Relaxed structures: Ga5AlN4As2

One point defect at a time was put into Ga5AlN4As2: As-on-N antisite (site 3 of 4); As vacancy (next to 3 Al and 1 Ga); Al interstitial. The perfect cell has 36 atoms. Its lattice was held, and the atoms relaxed.

Ga5AlN4As2 (P3m1), relaxed in r2SCAN (VASP):
{"group": "P3m1", "cell": {"a": 3.433, "c": 17.252}, "sites": [["Al", "1b", "1/3", "2/3", 0.2976], ["As", "1c", "2/3", "1/3", 0.3668], ["As", "1c", "2/3", "1/3", 0.7228], ["Ga", "1b", "1/3", "2/3", 0.0105], ["Ga", "1b", "1/3", "2/3", 0.6539], ["Ga", "1c", "2/3", "1/3", 0.1558], ["Ga", "1c", "2/3", "1/3", 0.5083], ["Ga", "1c", "2/3", "1/3", 0.8654], ["N", "1b", "1/3", "2/3", 0.1887], ["N", "1b", "1/3", "2/3", 0.541], ["N", "1b", "1/3", "2/3", 0.8968], ["N", "1c", "2/3", "1/3", 0.0424]]}

Ga5AlN4As2 (P3m1), relaxed in PBEsol (VASP):
{"group": "P3m1", "cell": {"a": 3.409, "c": 17.381}, "sites": [["Al", "1b", "1/3", "2/3", 0.704], ["As", "1c", "2/3", "1/3", 0.2763], ["As", "1c", "2/3", "1/3", 0.6321], ["Ga", "1b", "1/3", "2/3", 0.3471], ["Ga", "1b", "1/3", "2/3", 0.9895], ["Ga", "1c", "2/3", "1/3", 0.1335], ["Ga", "1c", "2/3", "1/3", 0.4908], ["Ga", "1c", "2/3", "1/3", 0.845], ["N", "1b", "1/3", "2/3", 0.1028], ["N", "1b", "1/3", "2/3", 0.459], ["N", "1b", "1/3", "2/3", 0.8123], ["N", "1c", "2/3", "1/3", 0.9577]]}

A neutral As-on-N antisite (site 3 of 4) in Ga5AlN4As2 (P3m1), 36-atom cell, relaxed in r2SCAN (VASP):
{"group": "P31m", "cell": {"a": 5.947, "c": 17.252}, "sites": [["Al", "3c", 0, 0.3457, 0.6974], ["As", "1a", 0, 0, 0.274], ["As", "1a", 0, 0, 0.6364], ["As", "1a", 0, 0, 0.9588], ["As", "2b", "1/3", "2/3", 0.2836], ["As", "2b", "1/3", "2/3", 0.6268], ["Ga", "1a", 0, 0, 0.1315], ["Ga", "1a", 0, 0, 0.4947], ["Ga", "1a", 0, 0, 0.8239], ["Ga", "2b", "1/3", "2/3", 0.1443], ["Ga", "2b", "1/3", "2/3", 0.4887], ["Ga", "2b", "1/3", "2/3", 0.8421], ["Ga", "3c", 0, 0.3243, 0.3475], ["Ga", "3c", 0, 0.3824, 0.9962], ["N", "2b", "1/3", "2/3", 0.9571], ["N", "3c", 0, 0.3293, 0.4595], ["N", "3c", 0, 0.3476, 0.8051], ["N", "3c", 0, 0.3486, 0.1095]]}

A neutral As-on-N antisite (site 3 of 4) in Ga5AlN4As2 (P3m1), 36-atom cell, relaxed in PBEsol (VASP):
{"group": "P31m", "cell": {"a": 5.905, "c": 17.381}, "sites": [["Al", "3c", 0, 0.6514, 0.6991], ["As", "1a", 0, 0, 0.2714], ["As", "1a", 0, 0, 0.6369], ["As", "1a", 0, 0, 0.9588], ["As", "2b", "1/3", "2/3", 0.2828], ["As", "2b", "1/3", "2/3", 0.6251], ["Ga", "1a", 0, 0, 0.1285], ["Ga", "1a", 0, 0, 0.4951], ["Ga", "1a", 0, 0, 0.8242], ["Ga", "2b", "1/3", "2/3", 0.1436], ["Ga", "2b", "1/3", "2/3", 0.4872], ["Ga", "2b", "1/3", "2/3", 0.8433], ["Ga", "3c", 0, 0.6159, 0.9966], ["Ga", "3c", 0, 0.6784, 0.3484], ["N", "2b", "1/3", "2/3", 0.9573], ["N", "3c", 0, 0.6509, 0.109], ["N", "3c", 0, 0.6515, 0.8064], ["N", "3c", 0, 0.6716, 0.4593]]}

A neutral As vacancy (next to 3 Al and 1 Ga) in Ga5AlN4As2 (P3m1), 36-atom cell, spin-polarized, relaxed in r2SCAN (VASP):
{"group": "P31m", "cell": {"a": 5.947, "c": 17.252}, "sites": [["Al", "3c", 0, 0.2727, 0.699], ["As", "1a", 0, 0, 0.2788], ["As", "2b", "1/3", "2/3", 0.2754], ["As", "2b", "1/3", "2/3", 0.6373], ["Ga", "1a", 0, 0, 0.1324], ["Ga", "1a", 0, 0, 0.5194], ["Ga", "1a", 0, 0, 0.843], ["Ga", "2b", "1/3", "2/3", 0.1318], ["Ga", "2b", "1/3", "2/3", 0.4939], ["Ga", "2b", "1/3", "2/3", 0.8395], ["Ga", "3c", 0, 0.334, 0.9861], ["Ga", "3c", 0, 0.3367, 0.3515], ["N", "1a", 0, 0, 0.9568], ["N", "2b", "1/3", "2/3", 0.9548], ["N", "3c", 0, 0.3318, 0.8091], ["N", "3c", 0, 0.3331, 0.101], ["N", "3c", 0, 0.3552, 0.4606]]}

A neutral As vacancy (next to 3 Al and 1 Ga) in Ga5AlN4As2 (P3m1), 36-atom cell, spin-polarized, relaxed in PBEsol (VASP):
{"group": "P31m", "cell": {"a": 5.905, "c": 17.381}, "sites": [["Al", "3c", 0, 0.7288, 0.6992], ["As", "1a", 0, 0, 0.2779], ["As", "2b", "1/3", "2/3", 0.275], ["As", "2b", "1/3", "2/3", 0.6362], ["Ga", "1a", 0, 0, 0.132], ["Ga", "1a", 0, 0, 0.5203], ["Ga", "1a", 0, 0, 0.844], ["Ga", "2b", "1/3", "2/3", 0.1319], ["Ga", "2b", "1/3", "2/3", 0.4935], ["Ga", "2b", "1/3", "2/3", 0.8396], ["Ga", "3c", 0, 0.6641, 0.3523], ["Ga", "3c", 0, 0.6655, 0.9863], ["N", "1a", 0, 0, 0.9569], ["N", "2b", "1/3", "2/3", 0.9545], ["N", "3c", 0, 0.6475, 0.4607], ["N", "3c", 0, 0.6667, 0.1007], ["N", "3c", 0, 0.6685, 0.8093]]}

A neutral Al interstitial in Ga5AlN4As2 (P3m1), 36-atom cell, relaxed in r2SCAN (VASP):
37
Lattice="5.1502 -2.9735 0 0 -5.9469 0 0 0 -17.2519" pbc="T T T"
N 4.799 -7.005 -15.853
N 1.361 -0.795 -15.656
N 3.686 -4.289 -15.49
Al 4.986 -8.76 -15.162
Ga 3.148 -6.255 -15.08
Ga 0.654 -2.54 -14.889
Ga 2.501 -3.64 -14.006
As 3.855 -7.705 -13.251
As 0.118 -1.801 -12.281
As 1.993 -5.098 -12.105
Ga 0.06 -3.983 -11.273
Ga 2.174 -1.427 -11.126
Ga 3.525 -3.643 -10.99
N 0.065 -4.021 -9.28
N 1.782 -1.051 -9.181
N 3.533 -4.059 -9.064
Ga 1.783 -5.039 -8.782
Ga 0.088 -2.055 -8.731
Ga 3.519 -2.034 -8.715
As 5.108 -5.051 -6.305
As 1.621 -5.01 -6.349
As 3.389 -2.018 -6.308
Al 3.351 -4.035 -5.189
Al 5.086 -7.013 -5.078
Al 1.647 -1.035 -5.144
N 3.336 -4.02 -3.342
N 1.629 -1.035 -3.298
N 5.048 -7.008 -3.231
Ga 5.042 -4.974 -2.778
Ga 1.66 -5.006 -2.744
Ga 3.294 -2.081 -2.73
N 5.015 -4.975 -0.878
N 1.628 -5 -0.836
N 3.243 -2.091 -0.816
Ga 5.014 -6.966 -0.445
Ga 1.552 -1.031 -0.317
Ga 3.31 -4.064 -0.182

A neutral Al interstitial in Ga5AlN4As2 (P3m1), 36-atom cell, relaxed in PBEsol (VASP):
37
Lattice="5.1138 -2.9524 0 0 -5.9049 0 0 0 -17.3807" pbc="T T T"
N 4.762 -6.964 -15.986
N 1.351 -0.824 -15.792
N 3.631 -4.264 -15.612
Al 4.951 -8.715 -15.271
Ga 3.115 -6.213 -15.204
Ga 0.648 -2.557 -15.012
Ga 2.497 -3.608 -14.078
As 3.863 -7.621 -13.363
As 0.127 -1.773 -12.402
As 1.986 -5.068 -12.185
Ga 0.045 -3.947 -11.335
Ga 2.194 -1.427 -11.213
Ga 3.537 -3.582 -11.08
N 0.095 -3.965 -9.334
N 1.791 -6.93 -9.25
N 3.532 -4.006 -9.134
Ga 1.802 -4.979 -8.898
Ga 3.518 -7.902 -8.806
Ga 0.113 -2.015 -8.822
As 1.586 -4.978 -6.435
As 5.055 -5.021 -6.376
As 3.348 -2 -6.378
Al 3.308 -4.01 -5.202
Al 5.046 -6.967 -5.082
Al 1.621 -1.022 -5.149
N 3.299 -3.998 -3.351
N 1.607 -1.036 -3.301
N 4.999 -6.967 -3.234
Ga 4.992 -4.949 -2.781
Ga 1.637 -4.979 -2.746
Ga 3.262 -2.075 -2.733
N 4.963 -4.949 -0.883
N 1.605 -4.975 -0.841
N 3.21 -2.087 -0.822
Ga 4.966 -6.929 -0.446
Ga 1.53 -1.037 -0.318
Ga 3.274 -4.042 -0.174
